Relaxed structures: Co3CuSe4S4

Shear strain was applied to Co3CuSe4S4 between [010] and [100]. The strain is the decrease of the right angle between them, in hundredths of a radian. Indices refer to the conventional cell of the ordered crystal (C2/m). Only the atoms relaxed in the strained cells.

Co3CuSe4S4 (C2/m), relaxed in r2SCAN:
{"group": "C2/m", "cell": {"a": 9.787, "b": 6.923, "c": 7.7, "beta": 128.01}, "sites": [["Co", "2b", 0, 0.5, 0], ["Co", "4f", 0.25, 0.25, 0.5], ["Cu", "2a", 0, 0, 0], ["S", "8j", 0.1857, 0.2514, 0.1677], ["Se", "4i", 0.0411, 0.5, 0.3454], ["Se", "4i", 0.0439, 0, 0.3786]]}

Co3CuSe4S4 (C2/m), relaxed in PBEsol:
{"group": "C2/m", "cell": {"a": 9.437, "b": 6.845, "c": 7.519, "beta": 127.11}, "sites": [["Co", "2b", 0, 0.5, 0], ["Co", "4f", 0.25, 0.25, 0.5], ["Cu", "2a", 0, 0, 0], ["S", "8j", 0.0167, 0.2519, 0.8205], ["Se", "4i", 0.1684, 0.5, 0.6325], ["Se", "4i", 0.2022, 0, 0.6759]]}

Co3CuSe4S4 (C2/m), relaxed in HSE06:
{"group": "C2/m", "cell": {"a": 9.728, "b": 6.921, "c": 7.615, "beta": 126.69}, "sites": [["Co", "2b", 0, 0.5, 0], ["Co", "4f", 0.25, 0.25, 0.5], ["Cu", "2a", 0, 0, 0], ["S", "8j", 0.1817, 0.2511, 0.1636], ["Se", "4i", 0.0462, 0, 0.3848], ["Se", "4i", 0.0467, 0.5, 0.3584]]}

Co3CuSe4S4 (C2/m), +1.5% shear strain between [010] and [100], relaxed in r2SCAN:
{"group": "P-1", "cell": {"a": 5.951, "b": 6.036, "c": 6.986, "alpha": 105.84, "beta": 107.44, "gamma": 109.44}, "sites": [["Co", "1b", 0, 0, 0.5], ["Co", "1e", 0.5, 0.5, 0], ["Co", "1h", 0.5, 0.5, 0.5], ["Cu", "1a", 0, 0, 0], ["S", "2i", 0.2312, 0.4349, 0.168], ["S", "2i", 0.2719, 0.0681, 0.8324], ["Se", "2i", 0.1933, 0.4565, 0.6549], ["Se", "2i", 0.3369, 0.046, 0.3785]]}

Co3CuSe4S4 (C2/m), +1.5% shear strain between [010] and [100], relaxed in PBEsol:
{"group": "P-1", "cell": {"a": 5.788, "b": 5.872, "c": 6.906, "alpha": 105.88, "beta": 107.95, "gamma": 108.11}, "sites": [["Co", "1b", 0, 0, 0.5], ["Co", "1e", 0.5, 0.5, 0], ["Co", "1h", 0.5, 0.5, 0.5], ["Cu", "1a", 0, 0, 0], ["S", "2i", 0.0532, 0.2659, 0.8204], ["S", "2i", 0.4506, 0.2377, 0.1792], ["Se", "2i", 0.0333, 0.3289, 0.3675], ["Se", "2i", 0.4767, 0.2053, 0.6759]]}

Co3CuSe4S4 (C2/m), +1.5% shear strain between [010] and [100], relaxed in HSE06:
{"group": "P-1", "cell": {"a": 5.926, "b": 6.01, "c": 7.023, "alpha": 104.75, "beta": 108.52, "gamma": 109.08}, "sites": [["Co", "1b", 0, 0, 0.5], ["Co", "1e", 0.5, 0.5, 0], ["Co", "1h", 0.5, 0.5, 0.5], ["Cu", "1a", 0, 0, 0], ["S", "2i", 0.2308, 0.4307, 0.1636], ["S", "2i", 0.2719, 0.0718, 0.8366], ["Se", "2i", 0.1858, 0.4511, 0.6415], ["Se", "2i", 0.3405, 0.0482, 0.3847]]}

Co3CuSe4S4 (C2/m), +3% shear strain between [010] and [100], relaxed in r2SCAN:
{"group": "P-1", "cell": {"a": 5.909, "b": 6.078, "c": 6.986, "alpha": 106.08, "beta": 107.2, "gamma": 109.45}, "sites": [["Co", "1b", 0, 0, 0.5], ["Co", "1e", 0.5, 0.5, 0], ["Co", "1h", 0.5, 0.5, 0.5], ["Cu", "1a", 0, 0, 0], ["S", "2i", 0.229, 0.4327, 0.1683], ["S", "2i", 0.2744, 0.0704, 0.8327], ["Se", "2i", 0.191, 0.454, 0.6552], ["Se", "2i", 0.3391, 0.0482, 0.3786]]}

Co3CuSe4S4 (C2/m), +3% shear strain between [010] and [100], relaxed in PBEsol:
{"group": "P-1", "cell": {"a": 5.747, "b": 5.913, "c": 6.905, "alpha": 106.11, "beta": 107.71, "gamma": 108.12}, "sites": [["Co", "1b", 0, 0, 0.5], ["Co", "1e", 0.5, 0.5, 0], ["Co", "1h", 0.5, 0.5, 0.5], ["Cu", "1a", 0, 0, 0], ["S", "2i", 0.0508, 0.2633, 0.8202], ["S", "2i", 0.4532, 0.2401, 0.1789], ["Se", "2i", 0.0307, 0.3262, 0.3676], ["Se", "2i", 0.4797, 0.2084, 0.6757]]}

Co3CuSe4S4 (C2/m), +3% shear strain between [010] and [100], relaxed in HSE06:
{"group": "P-1", "cell": {"a": 5.883, "b": 6.053, "c": 7.022, "alpha": 104.99, "beta": 108.29, "gamma": 109.09}, "sites": [["Co", "1b", 0, 0, 0.5], ["Co", "1e", 0.5, 0.5, 0], ["Co", "1h", 0.5, 0.5, 0.5], ["Cu", "1a", 0, 0, 0], ["S", "2i", 0.2286, 0.4285, 0.1637], ["S", "2i", 0.2743, 0.0741, 0.8368], ["Se", "2i", 0.1837, 0.4489, 0.6418], ["Se", "2i", 0.3425, 0.0502, 0.3847]]}

Co3CuSe4S4 (C2/m), +4.5% shear strain between [010] and [100], relaxed in r2SCAN:
{"group": "P-1", "cell": {"a": 5.866, "b": 6.121, "c": 6.986, "alpha": 106.33, "beta": 106.96, "gamma": 109.46}, "sites": [["Co", "1b", 0, 0, 0.5], ["Co", "1e", 0.5, 0.5, 0], ["Co", "1h", 0.5, 0.5, 0.5], ["Cu", "1a", 0, 0, 0], ["S", "2i", 0.2267, 0.4304, 0.1686], ["S", "2i", 0.2768, 0.0727, 0.8329], ["Se", "2i", 0.1887, 0.4516, 0.6557], ["Se", "2i", 0.3413, 0.0504, 0.3787]]}

Co3CuSe4S4 (C2/m), +4.5% shear strain between [010] and [100], relaxed in PBEsol:
{"group": "P-1", "cell": {"a": 5.705, "b": 5.955, "c": 6.904, "alpha": 106.34, "beta": 107.47, "gamma": 108.13}, "sites": [["Co", "1b", 0, 0, 0.5], ["Co", "1e", 0.5, 0.5, 0], ["Co", "1h", 0.5, 0.5, 0.5], ["Cu", "1a", 0, 0, 0], ["S", "2i", 0.0484, 0.2607, 0.8202], ["S", "2i", 0.4557, 0.2425, 0.1785], ["Se", "2i", 0.0281, 0.3235, 0.3676], ["Se", "2i", 0.4826, 0.2113, 0.6755]]}

Co3CuSe4S4 (C2/m), +4.5% shear strain between [010] and [100], relaxed in HSE06:
{"group": "P-1", "cell": {"a": 5.841, "b": 6.095, "c": 7.022, "alpha": 105.24, "beta": 108.05, "gamma": 109.1}, "sites": [["Co", "1b", 0, 0, 0.5], ["Co", "1e", 0.5, 0.5, 0], ["Co", "1h", 0.5, 0.5, 0.5], ["Cu", "1a", 0, 0, 0], ["S", "2i", 0.2263, 0.4262, 0.1638], ["S", "2i", 0.2766, 0.0764, 0.837], ["Se", "2i", 0.1818, 0.4467, 0.6422], ["Se", "2i", 0.3447, 0.0522, 0.3848]]}
